Relaxed structures: HfO2

Films of HfO2 with (100) faces were cut to different thicknesses. Each has the bulk's composition, and bare surfaces. The in-plane lattice was held at the bulk's, and all atoms relaxed.

The (100) surface of HfO2 (P42/nmc), 3.5 Å film, relaxed in LDA (VASP):
6
Lattice="3.5272 0 0 0 5.075 0 0 0 14.755" pbc="T T F"
O 1.764 1.183 6.447
O 1.764 3.892 6.447
Hf 0 0 6.887
Hf 1.764 2.537 7.868
O 0 1.355 8.308
O 0 3.72 8.308

The (100) surface of HfO2 (P42/nmc), 5.3 Å film, relaxed in LDA (VASP):
9
Lattice="3.5272 0 0 0 5.075 0 0 0 16.5099" pbc="T T F"
O 1.764 1.322 6.529
O 1.764 3.971 6.466
Hf 0 0.023 6.663
O 0 1.267 8.255
Hf 1.764 2.526 8.255
O 0 3.793 8.255
Hf 0 0.023 9.847
O 1.764 1.322 9.981
O 1.764 3.971 10.044

The (100) surface of HfO2 (P42/nmc), 7.0 Å film, relaxed in LDA (VASP):
12
Lattice="3.5272 0 0 0 5.075 0 0 0 18.2649" pbc="T T F"
O 1.764 3.443 6.337
O 1.764 0.74 6.394
Hf 0 4.572 6.733
Hf 1.764 2.084 7.85
O 0 3.182 8.133
O 0 0.744 8.288
O 1.764 1.794 9.977
O 1.764 4.431 10.132
Hf 0 0.453 10.415
Hf 1.764 3.04 11.532
O 0 1.798 11.87
O 0 4.169 11.928

The (100) surface of HfO2 (P42/nmc), 8.8 Å film, relaxed in LDA (VASP):
15
Lattice="3.5272 0 0 0 5.075 0 0 0 20.0199" pbc="T T F"
O 1.764 3.876 6.423
O 1.764 1.214 6.471
Hf 0 5.004 6.698
Hf 1.764 2.506 8.051
O 0 1.18 8.241
O 0 3.685 8.235
Hf 0 0.131 10.01
O 1.764 1.724 10.01
O 1.764 4.27 10.01
O 0 1.18 11.779
O 0 3.685 11.785
Hf 1.764 2.506 11.969
Hf 0 5.004 13.322
O 1.764 1.214 13.549
O 1.764 3.876 13.597
